Relaxed structures: Al2Cu

In Al2Cu, every Cu atom was replaced by Mo, Ru or Au. Each began in the structure of Al2Cu, and the atoms and the lattice relaxed within its symmetry.

Al2Mo (Fm-3m), held on the lattice of Al2Cu, spin-polarized, relaxed in PBEsol (GPAW):
{"group": "Fm-3m", "cell": {"a": 5.738}, "sites": [["Al", "8c", 0.25, 0.25, 0.25], ["Mo", "4b", 0, 0, 0.5]]}
